Relaxed structures from a DFT study of Rh on In's site in In2O3 (Ia-3)

They can include metastable forms and reference structures, such as a clean host or a free molecule. Learned potentials proposed many of the starting structures, and made any amorphous part.

A periodic cell (In31O48Rh, charge +1, atomic moments summing to 1 μB), relaxed in r2SCAN:
80
Lattice="0 0 -10.1568 0 10.1568 0 10.1568 0 0" pbc="T T T"
In 0.024 0.02 -10.153
In 2.502 2.897 -10.152
In 7.624 7.283 -10.155
In 2.557 7.973 -10.15
O 6.492 3.738 -9.183
O 1.422 6.446 -9.183
O 8.789 8.821 -9.187
O 3.513 1.266 -9.09
O 9.195 1.42 -8.816
O 0.954 3.677 -8.819
O 6.015 6.527 -8.832
O 6.411 0.98 -8.738
O 3.73 4.075 -8.733
O 8.799 6.056 -8.73
O 4.085 8.871 -8.731
O 1.462 9.225 -8.667
In 5.075 2.53 -7.956
In 0.008 7.611 -7.95
In 7.966 0 -7.62
In 2.191 5.078 -7.62
In 7.262 5.077 -7.62
Rh 2.908 10.155 -7.62
In 0.008 2.543 -7.289
In 5.074 7.626 -7.285
O 1.462 0.931 -6.573
O 4.085 1.285 -6.51
O 8.799 4.099 -6.509
O 3.73 6.08 -6.506
O 6.41 9.175 -6.503
O 6.014 3.629 -6.407
O 0.954 6.478 -6.421
O 9.194 8.734 -6.424
O 3.512 8.889 -6.15
O 8.79 1.334 -6.053
O 1.423 3.71 -6.057
O 6.492 6.417 -6.057
In 2.557 2.182 -5.091
In 7.625 2.872 -5.084
In 5.079 5.09 -5.071
In 10.145 5.061 -5.078
In 2.501 7.259 -5.087
In 7.625 7.95 -5.078
In 0.025 10.135 -5.087
In 5.084 10.138 -5.08
O 6.505 1.334 -4.124
O 3.656 3.733 -4.123
O 8.731 6.414 -4.11
O 1.437 8.806 -4.098
O 0.981 1.413 -3.767
O 3.75 0.961 -3.677
O 9.182 3.645 -3.742
O 6.419 4.109 -3.659
O 1.328 6.038 -3.655
O 4.09 6.522 -3.747
O 6.038 8.723 -3.745
O 8.82 9.182 -3.657
In 5.084 2.544 -2.89
In -0.001 7.615 -2.87
In 7.282 -0.001 -2.542
In 2.87 5.078 -2.541
In 7.958 5.077 -2.541
In 2.207 10.156 -2.542
In 10.155 2.54 -2.213
In 5.083 7.612 -2.193
O 8.82 0.972 -1.426
O 1.328 4.117 -1.428
O 6.419 6.047 -1.424
O 3.749 9.194 -1.407
O 6.039 1.431 -1.339
O 4.09 3.634 -1.336
O 9.182 6.511 -1.341
O 0.98 8.742 -1.316
O 1.438 1.349 -0.985
O 8.732 3.741 -0.973
O 3.657 6.422 -0.96
O 6.505 8.821 -0.958
In 5.083 0.017 -0.004
In 7.626 2.207 -0.005
In 5.079 5.066 -0.011
In 10.144 5.094 -0.005

A periodic cell (In31O48Rh, charge +3, atomic moments summing to 0.9 μB), relaxed in r2SCAN:
80
Lattice="0 0 -10.1568 0 10.1568 0 10.1568 0 0" pbc="T T T"
O 6.494 3.731 -9.171
O 1.418 6.475 -9.164
O 8.805 8.814 -9.179
O 3.388 1.177 -8.987
O 6.022 6.511 -8.851
O 9.183 1.415 -8.822
O 0.954 3.693 -8.821
O 6.377 0.975 -8.729
O 3.729 4.011 -8.72
O 8.796 6.047 -8.731
O 4.081 8.867 -8.723
O 1.485 9.253 -8.643
In 5.119 2.547 -7.916
In 10.122 7.577 -7.925
Rh 2.861 0 -7.619
In 2.197 5.077 -7.617
In 7.266 5.078 -7.618
In 7.966 10.155 -7.618
In 10.122 2.578 -7.308
In 5.117 7.609 -7.32
O 1.484 0.9 -6.592
O 4.078 1.289 -6.515
O 8.796 4.107 -6.506
O 3.73 6.143 -6.515
O 6.376 9.182 -6.507
O 6.021 3.645 -6.384
O 0.955 6.461 -6.415
O 9.184 8.74 -6.414
O 3.389 8.976 -6.252
O 8.805 1.34 -6.057
O 1.419 3.679 -6.07
O 6.494 6.425 -6.064
In 5.137 0.033 -5.071
In 2.565 2.203 -5.065
In 7.637 2.887 -5.07
In 5.093 5.109 -5.056
In 10.139 5.054 -5.071
In 2.479 7.226 -5.069
In 7.62 7.939 -5.064
In 10.145 10.135 -5.051
O 6.533 1.349 -4.11
O 3.665 3.748 -4.118
O 8.736 6.413 -4.107
O 1.466 8.812 -4.118
O 0.995 1.4 -3.761
O 4.083 6.539 -3.755
O 6.031 8.737 -3.754
O 3.767 0.96 -3.695
O 9.194 3.642 -3.741
O 6.421 4.115 -3.65
O 1.325 6.034 -3.648
O 8.826 9.17 -3.641
In 5.099 2.554 -2.88
In 10.155 7.607 -2.863
In 2.237 0 -2.539
In 7.288 -0.001 -2.54
In 2.876 5.078 -2.54
In 7.964 5.077 -2.54
In 10.155 2.547 -2.216
In 5.099 7.601 -2.199
O 8.826 0.985 -1.437
O 1.325 4.121 -1.431
O 6.422 6.041 -1.429
O 3.766 9.195 -1.385
O 6.031 1.418 -1.326
O 4.082 3.616 -1.324
O 9.194 6.512 -1.338
O 0.994 8.755 -1.317
O 1.466 1.343 -0.958
O 8.736 3.743 -0.972
O 3.665 6.407 -0.961
O 6.533 8.806 -0.97
In 10.144 0.019 -0.028
In 7.619 2.217 -0.015
In 2.479 2.93 -0.01
In 5.093 5.047 -0.023
In 10.139 5.101 -0.008
In 7.636 7.268 -0.009
In 2.566 7.951 -0.014
In 5.138 10.122 -0.009

A periodic cell (In31O48Rh, charge +3, atomic moments summing to 2.8 μB), relaxed in r2SCAN:
80
Lattice="0 0 -10.1568 0 10.1568 0 10.1568 0 0" pbc="T T T"
O 6.501 3.738 -9.178
O 1.425 6.491 -9.163
O 8.813 8.819 -9.176
O 3.401 1.224 -9.043
O 9.186 1.415 -8.824
O 0.955 3.707 -8.82
O 6.019 6.521 -8.843
O 6.382 0.981 -8.733
O 3.732 4.035 -8.727
O 8.8 6.052 -8.73
O 4.088 8.894 -8.699
O 1.497 9.26 -8.611
In 5.111 2.557 -7.944
In 10.128 7.58 -7.919
Rh 2.905 0.002 -7.618
In 7.965 0.001 -7.618
In 2.203 5.078 -7.619
In 7.268 5.077 -7.618
In 10.127 2.576 -7.317
In 5.108 7.599 -7.294
O 1.496 0.898 -6.622
O 4.085 1.262 -6.539
O 8.8 4.103 -6.505
O 3.732 6.119 -6.509
O 6.383 9.174 -6.502
O 6.018 3.633 -6.392
O 0.954 6.447 -6.416
O 9.183 8.738 -6.412
O 3.403 8.931 -6.195
O 8.815 1.336 -6.059
O 1.426 3.667 -6.071
O 6.5 6.418 -6.058
In 2.56 2.202 -5.057
In 7.633 2.876 -5.075
In 5.092 5.102 -5.058
In 10.138 5.051 -5.067
In 2.482 7.232 -5.067
In 7.623 7.935 -5.06
In 10.149 10.129 -5.051
In 5.121 10.152 -5.064
O 6.517 1.339 -4.121
O 3.665 3.738 -4.122
O 8.736 6.409 -4.105
O 1.446 8.809 -4.102
O 0.992 1.407 -3.774
O 3.756 0.952 -3.706
O 9.187 3.639 -3.744
O 6.422 4.111 -3.655
O 4.085 6.529 -3.748
O 6.033 8.725 -3.746
O 1.323 6.03 -3.65
O 8.819 9.169 -3.64
In 5.098 2.555 -2.885
In 10.155 7.607 -2.861
In 2.873 5.078 -2.539
In 7.961 5.077 -2.539
In 2.217 10.155 -2.539
In 7.284 10.155 -2.54
In 10.154 2.548 -2.217
In 5.097 7.6 -2.194
O 8.819 0.984 -1.439
O 1.323 4.125 -1.43
O 6.423 6.045 -1.425
O 3.756 9.202 -1.376
O 6.035 1.428 -1.335
O 4.085 3.626 -1.332
O 9.187 6.517 -1.336
O 0.991 8.748 -1.302
O 1.447 1.347 -0.977
O 8.736 3.746 -0.976
O 3.665 6.416 -0.957
O 6.517 8.816 -0.957
In 5.121 0.002 -0.016
In 10.15 0.026 -0.028
In 7.625 2.22 -0.018
In 2.482 2.925 -0.013
In 5.094 5.052 -0.022
In 10.138 5.104 -0.012
In 7.634 7.278 -0.004
In 2.562 7.953 -0.02

A periodic cell (In63O96Rh), relaxed in r2SCAN:
160
Lattice="-10.1568 -10.1568 0 -10.1568 0 -10.1568 0 -10.1568 -10.1568" pbc="T T T"
O -11.499 -11.458 -19.404
O -14.256 -13.799 -18.978
O -16.584 -16.207 -18.892
In -13.037 -15.227 -17.777
In -12.329 -10.178 -17.797
In -10.148 -7.64 -17.451
In -15.237 -12.697 -17.431
O -16.58 -14.265 -16.659
O -13.887 -11.127 -16.667
O -8.813 -9.197 -16.656
O -16.208 -18.892 -16.584
O -14.265 -16.658 -16.58
O -11.123 -11.592 -16.584
O -18.892 -16.584 -16.207
O -13.814 -13.895 -16.205
O -11.582 -8.818 -16.227
In -12.697 -17.431 -15.237
In -15.238 -15.238 -15.238
In -17.778 -13.037 -15.227
In -12.698 -12.355 -15.239
In -10.16 -10.158 -15.24
In -7.616 -7.964 -15.235
O -13.799 -18.978 -14.256
O -16.659 -16.58 -14.265
O -11.582 -13.895 -14.267
O -8.735 -11.499 -14.267
O -13.808 -8.816 -14.269
O -11.127 -16.668 -13.887
O -16.205 -13.815 -13.895
O -14.268 -11.582 -13.895
O -9.191 -8.734 -13.894
O -11.125 -6.505 -13.896
O -13.895 -16.205 -13.814
O -18.978 -14.256 -13.799
O -8.816 -14.269 -13.808
O -11.5 -11.127 -13.816
O -6.417 -9.188 -13.809
In -15.227 -17.777 -13.037
In -10.158 -12.697 -13.04
In -17.431 -15.237 -12.696
In -12.355 -15.239 -12.698
In -13.041 -10.159 -12.697
In -7.962 -10.158 -12.697
In -2.862 -10.165 -12.674
In -12.349 -5.079 -12.697
In -15.239 -12.698 -12.356
In -5.079 -12.698 -12.35
In -10.155 -7.617 -12.351
In -10.178 -17.797 -12.329
O -8.818 -16.228 -11.582
O -13.896 -14.268 -11.582
O -16.585 -11.124 -11.591
O -6.419 -11.123 -11.579
O -11.499 -9.189 -11.582
O -8.815 -6.047 -11.578
O -11.458 -19.404 -11.499
O -11.127 -13.817 -11.5
O -9.189 -11.582 -11.498
O -19.404 -11.499 -11.457
O -14.267 -8.735 -11.499
O -4.086 -8.732 -11.495
O -6.044 -6.505 -11.497
O -11.117 -3.658 -11.5
O -11.591 -16.585 -11.123
O -16.667 -13.887 -11.127
O -6.504 -13.897 -11.125
O -13.817 -11.5 -11.126
O -3.658 -11.501 -11.117
O -8.731 -8.815 -11.124
O -11.58 -6.42 -11.123
In -10.158 -15.24 -10.16
In -12.698 -13.041 -10.158
In -7.616 -12.352 -10.155
In -17.797 -12.329 -10.178
In -15.24 -10.16 -10.158
In -10.157 -10.157 -10.157
In -5.074 -10.153 -10.155
In -12.697 -7.962 -10.158
In -7.616 -7.273 -10.155
In -10.155 -5.074 -10.153
In -5.078 -5.079 -10.157
In -12.674 -2.862 -10.165
In -7.64 -17.451 -10.148
In -2.516 -7.985 -10.135
O -8.734 -13.894 -9.19
O -11.583 -11.499 -9.189
O -16.656 -8.813 -9.196
O -6.497 -8.813 -9.187
O -13.809 -6.417 -9.188
O -3.646 -6.427 -9.186
O -8.722 -3.728 -9.19
O -0.91 -8.814 -8.855
O -9.197 -16.656 -8.813
O -14.27 -13.808 -8.816
O -16.227 -11.582 -8.818
O -6.046 -11.579 -8.814
O -11.125 -8.731 -8.815
O -9.187 -6.497 -8.813
O -8.856 -0.91 -8.815
O -11.499 -14.267 -8.735
O -8.815 -11.125 -8.731
O -13.895 -9.19 -8.734
O -3.729 -9.19 -8.722
O -6.418 -6.046 -8.731
O -11.496 -4.086 -8.731
In -10.158 -12.697 -7.962
In -15.235 -7.616 -7.963
In -5.074 -7.615 -7.957
In -10.135 -2.516 -7.984
In -7.964 -15.235 -7.616
In -12.352 -10.156 -7.616
In -7.272 -10.155 -7.616
In -17.451 -10.148 -7.64
In -7.958 -5.075 -7.615
In -2.883 -5.077 -7.617
In -10.155 -7.616 -7.273
In -5.086 -2.536 -7.276
O -13.897 -11.126 -6.504
O -8.813 -9.187 -6.497
O -1.336 -6.058 -6.514
O -11.498 -6.044 -6.505
O -6.419 -4.109 -6.499
O -9.188 -13.809 -6.417
O -11.123 -11.58 -6.419
O -6.046 -8.732 -6.418
O -4.109 -6.499 -6.418
O -9.187 -3.646 -6.426
O -6.515 -1.336 -6.058
O -6.505 -11.498 -6.044
O -11.578 -8.815 -6.046
O -8.732 -6.418 -6.046
O -3.655 -3.733 -6.048
In -12.697 -12.35 -5.078
In -10.153 -10.155 -5.074
In -5.078 -10.157 -5.078
In -7.616 -7.958 -5.074
In -2.536 -7.277 -5.086
In -10.157 -5.078 -5.078
In -5.075 -5.075 -5.075
In 0 -5.078 -5.078
In -7.617 -2.883 -5.077
In -5.078 0 -5.078
O -8.732 -11.495 -4.086
O -6.499 -6.419 -4.108
O -1.422 -3.73 -4.106
O -11.5 -11.117 -3.658
O -9.19 -8.722 -3.729
O -3.733 -6.048 -3.654
O -6.049 -3.655 -3.734
O -4.106 -1.422 -3.729
O -6.427 -9.186 -3.646
In -10.165 -12.674 -2.862
In -5.077 -7.617 -2.882
In -7.984 -10.135 -2.516
In -7.277 -5.086 -2.536
O -3.73 -4.106 -1.421
O -6.057 -6.515 -1.335
O -8.814 -8.856 -0.909
In -5.078 -5.078 0
Rh 0 0.002 0

A periodic cell (In63O96Rh, charge +2, atomic moments summing to 1.9 μB), relaxed in r2SCAN:
160
Lattice="-10.1568 -10.1568 0 -10.1568 0 -10.1568 0 -10.1568 -10.1568" pbc="T T T"
O -11.483 -11.413 -19.462
O -14.254 -13.793 -18.984
O -16.58 -16.207 -18.882
In -13.039 -15.225 -17.776
In -12.346 -10.166 -17.775
In -15.243 -12.698 -17.434
In -10.132 -7.623 -17.433
O -16.577 -14.26 -16.658
O -13.886 -11.129 -16.671
O -8.812 -9.212 -16.676
O -16.202 -18.877 -16.577
O -14.26 -16.657 -16.576
O -11.121 -11.579 -16.629
O -11.569 -8.812 -16.254
O -18.883 -16.586 -16.207
O -13.814 -13.893 -16.209
In -12.699 -17.434 -15.246
In -15.238 -15.237 -15.24
In -17.777 -13.037 -15.223
In -12.706 -12.361 -15.237
In -10.153 -10.157 -15.236
In -7.608 -7.957 -15.224
O -13.793 -18.985 -14.254
O -16.654 -16.578 -14.26
O -11.58 -13.893 -14.271
O -8.737 -11.498 -14.268
O -13.803 -8.82 -14.277
O -11.129 -16.669 -13.887
O -16.207 -13.817 -13.893
O -14.268 -11.581 -13.894
O -9.185 -8.731 -13.905
O -11.124 -6.507 -13.903
O -13.892 -16.21 -13.817
O -18.981 -14.255 -13.793
O -8.82 -14.278 -13.803
O -11.502 -11.128 -13.842
O -6.406 -9.187 -13.801
In -15.217 -17.777 -13.035
In -10.157 -12.702 -13.038
In -17.432 -15.249 -12.704
In -12.36 -15.242 -12.71
In -13.038 -10.158 -12.701
In -7.959 -10.158 -12.695
In -2.898 -10.196 -12.697
In -12.355 -5.086 -12.704
In -10.148 -17.765 -12.353
In -15.227 -12.713 -12.365
In -5.091 -12.706 -12.353
In -10.155 -7.617 -12.354
O -8.809 -16.258 -11.573
O -13.888 -14.278 -11.579
O -16.611 -11.139 -11.585
O -6.409 -11.121 -11.579
O -11.498 -9.191 -11.586
O -8.812 -6.041 -11.571
O -11.125 -13.859 -11.505
O -9.191 -11.587 -11.498
O -14.27 -8.742 -11.499
O -4.016 -8.739 -11.502
O -6.031 -6.52 -11.492
O -11.112 -3.646 -11.497
O -11.38 -19.542 -11.437
O -19.442 -11.468 -11.441
O -11.568 -16.672 -11.131
O -16.668 -13.902 -11.133
O -6.51 -13.902 -11.125
O -13.833 -11.509 -11.125
O -3.649 -11.496 -11.11
O -8.73 -8.813 -11.126
O -11.58 -6.413 -11.126
In -10.153 -15.242 -10.15
In -12.697 -13.042 -10.156
In -17.769 -12.35 -10.203
In -7.618 -12.353 -10.152
In -15.237 -10.16 -10.16
In -10.156 -10.157 -10.156
In -5.077 -10.153 -10.153
In -12.696 -7.961 -10.16
In -7.616 -7.272 -10.157
In -10.16 -5.072 -10.163
In -5.078 -5.078 -10.156
In -12.692 -2.883 -10.185
In -7.621 -17.431 -10.128
In -2.545 -7.963 -10.11
O -8.733 -13.901 -9.187
O -11.583 -11.501 -9.187
O -16.664 -8.818 -9.203
O -6.48 -8.805 -9.187
O -13.803 -6.411 -9.188
O -3.645 -6.412 -9.18
O -8.745 -3.641 -9.182
O -0.871 -8.845 -8.872
O -8.934 -0.771 -8.876
O -9.201 -16.667 -8.816
O -14.282 -13.793 -8.821
O -16.297 -11.575 -8.812
O -6.043 -11.571 -8.814
O -11.123 -8.727 -8.815
O -9.188 -6.454 -8.808
O -11.501 -14.273 -8.742
O -8.815 -11.123 -8.726
O -13.904 -9.192 -8.734
O -3.702 -9.175 -8.728
O -6.425 -6.035 -8.734
O -11.504 -4.056 -8.74
In -10.158 -12.697 -7.958
In -15.223 -7.608 -7.96
In -10.165 -2.548 -7.959
In -5.086 -7.601 -7.948
In -7.958 -15.227 -7.609
In -12.355 -10.156 -7.618
In -7.275 -10.156 -7.612
In -17.415 -10.118 -7.616
In -7.953 -5.071 -7.603
In -2.882 -5.065 -7.609
In -10.156 -7.611 -7.275
In -5.096 -2.537 -7.278
O -13.907 -11.126 -6.512
O -8.811 -9.185 -6.471
O -1.332 -6.058 -6.519
O -11.494 -6.036 -6.51
O -6.422 -4.103 -6.496
O -9.19 -13.807 -6.41
O -11.128 -11.583 -6.408
O -6.045 -8.732 -6.418
O -4.106 -6.496 -6.419
O -9.184 -3.644 -6.426
O -3.66 -3.735 -6.053
O -6.52 -1.329 -6.06
O -6.51 -11.494 -6.036
O -11.576 -8.815 -6.045
O -8.733 -6.421 -6.042
In -12.705 -12.357 -5.089
In -10.161 -10.157 -5.077
In -5.078 -10.157 -5.078
In -7.607 -7.952 -5.076
In -2.537 -7.277 -5.09
In -10.157 -5.078 -5.078
In -5.075 -5.076 -5.073
In 0 -5.078 -5.078
In -7.614 -2.879 -5.067
In -5.078 0 -5.078
O -8.745 -11.501 -4.059
O -6.499 -6.421 -4.104
O -1.43 -3.728 -4.106
O -9.193 -8.734 -3.684
O -3.736 -6.054 -3.655
O -6.053 -3.656 -3.737
O -4.112 -1.437 -3.736
O -11.502 -11.101 -3.637
O -6.428 -9.184 -3.642
In -10.182 -12.69 -2.88
In -5.07 -7.615 -2.879
In -7.967 -10.147 -2.538
In -7.274 -5.089 -2.537
O -3.734 -4.106 -1.431
O -6.059 -6.52 -1.329
O -8.83 -8.9 -0.851
In -5.078 -5.078 0
Rh 0 0 0

A periodic cell (In63O96Rh, charge +1, atomic moments summing to 1 μB), relaxed in r2SCAN:
160
Lattice="-10.1568 -10.1568 0 -10.1568 0 -10.1568 0 -10.1568 -10.1568" pbc="T T T"
O -11.479 -11.402 -19.466
O -14.252 -13.792 -18.983
O -16.58 -16.205 -18.885
In -13.035 -15.219 -17.778
In -12.342 -10.158 -17.784
In -15.239 -12.695 -17.434
In -10.14 -7.63 -17.44
O -16.578 -14.261 -16.66
O -13.884 -11.126 -16.671
O -8.811 -9.202 -16.666
O -16.203 -18.886 -16.584
O -14.26 -16.654 -16.581
O -11.12 -11.583 -16.629
O -18.888 -16.583 -16.206
O -13.815 -13.892 -16.209
O -11.575 -8.815 -16.236
In -12.699 -17.432 -15.243
In -15.239 -15.238 -15.24
In -17.776 -13.038 -15.226
In -12.698 -12.357 -15.247
In -10.154 -10.158 -15.242
In -7.612 -7.961 -15.232
O -13.794 -18.981 -14.253
O -16.655 -16.58 -14.263
O -11.582 -13.895 -14.272
O -8.736 -11.499 -14.268
O -13.807 -8.817 -14.272
O -11.128 -16.672 -13.89
O -16.205 -13.816 -13.896
O -14.264 -11.584 -13.9
O -9.188 -8.734 -13.899
O -11.125 -6.505 -13.898
O -13.893 -16.206 -13.817
O -18.979 -14.254 -13.796
O -8.818 -14.276 -13.801
O -11.5 -11.128 -13.836
O -6.412 -9.188 -13.806
In -15.222 -17.777 -13.036
In -10.159 -12.698 -13.04
In -17.431 -15.241 -12.699
In -12.358 -15.241 -12.703
In -13.038 -10.159 -12.701
In -7.96 -10.158 -12.696
In -2.878 -10.178 -12.682
In -12.352 -5.083 -12.7
In -15.232 -12.704 -12.362
In -5.086 -12.701 -12.351
In -10.154 -7.616 -12.353
In -10.183 -17.786 -12.337
O -8.816 -16.269 -11.577
O -13.893 -14.273 -11.582
O -16.589 -11.13 -11.592
O -6.414 -11.124 -11.578
O -11.497 -9.189 -11.585
O -8.814 -6.042 -11.575
O -11.444 -19.451 -11.45
O -11.124 -13.833 -11.504
O -9.188 -11.583 -11.498
O -19.417 -11.494 -11.454
O -14.266 -8.737 -11.498
O -4.06 -8.738 -11.497
O -6.039 -6.511 -11.495
O -11.117 -3.651 -11.498
O -11.585 -16.618 -11.132
O -16.667 -13.892 -11.13
O -6.51 -13.903 -11.125
O -13.818 -11.504 -11.13
O -3.651 -11.499 -11.108
O -8.73 -8.814 -11.124
O -11.577 -6.413 -11.121
In -10.159 -15.244 -10.158
In -12.695 -13.042 -10.159
In -7.618 -12.353 -10.153
In -17.782 -12.337 -10.19
In -15.235 -10.162 -10.161
In -10.157 -10.156 -10.156
In -5.078 -10.151 -10.151
In -12.695 -7.96 -10.159
In -7.618 -7.271 -10.154
In -10.154 -5.069 -10.154
In -5.078 -5.078 -10.156
In -12.685 -2.874 -10.181
In -7.628 -17.439 -10.132
In -2.531 -7.976 -10.122
O -8.736 -13.9 -9.191
O -11.583 -11.499 -9.188
O -16.662 -8.814 -9.204
O -6.495 -8.809 -9.183
O -13.803 -6.41 -9.188
O -3.646 -6.421 -9.182
O -8.729 -3.695 -9.181
O -0.896 -8.82 -8.859
O -8.87 -0.862 -8.862
O -9.196 -16.663 -8.814
O -14.274 -13.802 -8.817
O -16.253 -11.575 -8.815
O -6.048 -11.576 -8.814
O -11.125 -8.729 -8.814
O -9.189 -6.48 -8.809
O -11.499 -14.271 -8.738
O -8.816 -11.124 -8.727
O -13.899 -9.189 -8.735
O -3.724 -9.183 -8.72
O -6.421 -6.04 -8.731
O -11.498 -4.044 -8.735
In -10.16 -12.697 -7.96
In -15.227 -7.612 -7.962
In -5.081 -7.609 -7.951
In -10.13 -2.527 -7.975
In -7.962 -15.23 -7.612
In -12.353 -10.155 -7.616
In -7.276 -10.154 -7.611
In -17.435 -10.135 -7.631
In -7.955 -5.072 -7.609
In -2.882 -5.072 -7.614
In -10.155 -7.615 -7.272
In -5.091 -2.536 -7.277
O -13.901 -11.125 -6.506
O -8.813 -9.185 -6.476
O -1.334 -6.058 -6.516
O -11.495 -6.037 -6.511
O -6.42 -4.107 -6.495
O -9.188 -13.808 -6.414
O -11.126 -11.579 -6.413
O -6.049 -8.729 -6.413
O -4.108 -6.497 -6.416
O -9.185 -3.641 -6.422
O -6.519 -1.332 -6.059
O -6.506 -11.496 -6.04
O -11.577 -8.813 -6.045
O -8.731 -6.418 -6.04
O -3.658 -3.733 -6.05
In -12.701 -12.352 -5.08
In -10.16 -10.155 -5.071
In -5.078 -10.156 -5.078
In -7.615 -7.955 -5.066
In -2.537 -7.275 -5.086
In -10.157 -5.078 -5.078
In -5.075 -5.075 -5.072
In 0 -5.078 -5.078
In -7.615 -2.881 -5.069
In -5.078 0 -5.078
O -8.738 -11.498 -4.076
O -6.498 -6.421 -4.104
O -1.425 -3.729 -4.106
O -9.193 -8.73 -3.683
O -3.735 -6.052 -3.653
O -6.053 -3.659 -3.732
O -4.11 -1.427 -3.728
O -11.502 -11.11 -3.646
O -6.43 -9.187 -3.642
In -10.173 -12.683 -2.872
In -5.074 -7.618 -2.878
In -7.971 -10.155 -2.528
In -7.278 -5.094 -2.534
O -3.734 -4.108 -1.427
O -6.061 -6.521 -1.329
O -8.835 -8.911 -0.846
In -5.078 -5.078 0.001
Rh 0 0 0

A periodic cell (In63O96Rh, charge +3, atomic moments summing to 2.8 μB), relaxed in r2SCAN:
160
Lattice="-10.1568 -10.1568 0 -10.1568 0 -10.1568 0 -10.1568 -10.1568" pbc="T T T"
O -11.457 -11.404 -19.496
O -14.252 -13.792 -18.984
O -16.583 -16.201 -18.88
In -13.038 -15.222 -17.777
In -12.357 -10.173 -17.759
In -15.25 -12.702 -17.435
In -10.12 -7.612 -17.414
O -16.58 -14.259 -16.652
O -13.891 -11.131 -16.67
O -8.812 -9.207 -16.671
O -16.202 -18.88 -16.582
O -14.258 -16.653 -16.579
O -11.13 -11.578 -16.65
O -11.567 -8.815 -16.277
O -18.879 -16.582 -16.201
O -13.82 -13.891 -16.21
In -12.701 -17.435 -15.249
In -15.241 -15.241 -15.24
In -17.777 -13.038 -15.22
In -12.716 -12.367 -15.234
In -10.153 -10.155 -15.235
In -7.604 -7.959 -15.223
O -13.793 -18.984 -14.251
O -16.653 -16.58 -14.258
O -11.58 -13.893 -14.275
O -8.743 -11.499 -14.273
O -13.8 -8.819 -14.281
O -11.13 -16.67 -13.89
O -16.21 -13.82 -13.891
O -14.276 -11.581 -13.893
O -11.508 -11.13 -13.851
O -9.185 -8.734 -13.904
O -11.124 -6.511 -13.905
O -13.89 -16.21 -13.819
O -18.985 -14.251 -13.792
O -8.819 -14.28 -13.801
O -6.409 -9.189 -13.803
In -15.221 -17.777 -13.039
In -10.157 -12.701 -13.04
In -17.435 -15.249 -12.701
In -12.367 -15.233 -12.716
In -13.04 -10.157 -12.701
In -7.959 -10.162 -12.696
In -2.897 -10.192 -12.7
In -12.355 -5.09 -12.709
In -10.171 -17.759 -12.356
In -15.235 -12.716 -12.367
In -5.09 -12.71 -12.355
In -10.152 -7.618 -12.354
O -8.814 -16.273 -11.567
O -13.893 -14.275 -11.581
O -16.654 -11.13 -11.576
O -6.41 -11.129 -11.579
O -11.5 -9.19 -11.587
O -8.814 -6.041 -11.57
O -11.405 -19.494 -11.456
O -11.131 -13.85 -11.507
O -9.189 -11.587 -11.5
O -14.273 -8.743 -11.499
O -4.042 -8.747 -11.499
O -6.032 -6.512 -11.494
O -11.105 -3.641 -11.501
O -19.505 -11.454 -11.4
O -11.577 -16.65 -11.13
O -16.67 -13.89 -11.13
O -6.51 -13.905 -11.124
O -13.853 -11.507 -11.131
O -3.642 -11.501 -11.107
O -8.726 -8.814 -11.124
O -11.58 -6.41 -11.129
In -10.155 -15.234 -10.152
In -12.702 -13.04 -10.156
In -17.758 -12.357 -10.168
In -7.617 -12.355 -10.152
In -15.235 -10.152 -10.154
In -10.157 -10.157 -10.157
In -5.078 -10.162 -10.159
In -12.696 -7.959 -10.161
In -7.612 -7.274 -10.156
In -10.159 -5.079 -10.16
In -5.078 -5.078 -10.156
In -12.701 -2.898 -10.192
In -7.613 -17.416 -10.121
In -2.556 -7.956 -10.145
O -8.733 -13.903 -9.185
O -11.587 -11.5 -9.19
O -16.672 -8.812 -9.206
O -6.46 -8.806 -9.182
O -13.804 -6.409 -9.189
O -3.643 -6.424 -9.183
O -8.736 -3.664 -9.182
O -0.808 -8.859 -8.913
O -8.909 -0.819 -8.856
O -9.208 -16.672 -8.812
O -14.281 -13.801 -8.819
O -16.272 -11.566 -8.813
O -6.04 -11.57 -8.814
O -11.124 -8.726 -8.813
O -9.183 -6.463 -8.806
O -11.499 -14.273 -8.743
O -8.813 -11.124 -8.726
O -13.903 -9.184 -8.733
O -3.659 -9.183 -8.737
O -6.42 -6.039 -8.732
O -11.499 -4.04 -8.746
In -10.161 -12.696 -7.959
In -15.224 -7.604 -7.958
In -10.143 -2.554 -7.956
In -5.079 -7.598 -7.946
In -7.958 -15.223 -7.604
In -12.354 -10.152 -7.617
In -7.273 -10.156 -7.612
In -17.416 -10.122 -7.613
In -7.947 -5.08 -7.597
In -2.878 -5.064 -7.612
In -10.156 -7.613 -7.273
In -5.092 -2.537 -7.274
O -13.905 -11.124 -6.51
O -8.805 -9.183 -6.462
O -1.329 -6.063 -6.521
O -11.494 -6.033 -6.512
O -6.423 -4.104 -6.494
O -9.19 -13.803 -6.408
O -11.128 -11.58 -6.409
O -6.037 -8.733 -6.42
O -4.103 -6.494 -6.422
O -9.184 -3.643 -6.423
O -3.66 -3.734 -6.054
O -6.521 -1.329 -6.062
O -6.513 -11.495 -6.032
O -11.57 -8.814 -6.04
O -8.733 -6.42 -6.038
In -12.709 -12.355 -5.09
In -10.161 -10.158 -5.078
In -5.078 -10.157 -5.078
In -7.598 -7.946 -5.079
In -2.536 -7.276 -5.093
In -10.157 -5.078 -5.078
In -5.073 -5.073 -5.072
In 0 -5.079 -5.078
In -7.612 -2.878 -5.064
In -5.078 0 -5.078
O -6.494 -6.422 -4.103
O -1.435 -3.732 -4.112
O -8.747 -11.499 -4.036
O -9.183 -8.736 -3.663
O -3.733 -6.055 -3.661
O -6.055 -3.661 -3.733
O -4.112 -1.433 -3.731
O -11.501 -11.107 -3.641
O -6.423 -9.183 -3.643
In -10.193 -12.701 -2.899
In -5.064 -7.612 -2.878
In -7.956 -10.14 -2.554
In -7.275 -5.092 -2.536
O -3.731 -4.112 -1.433
O -6.062 -6.521 -1.329
O -8.857 -8.909 -0.817
In -5.078 -5.078 0
Rh 0 0 0
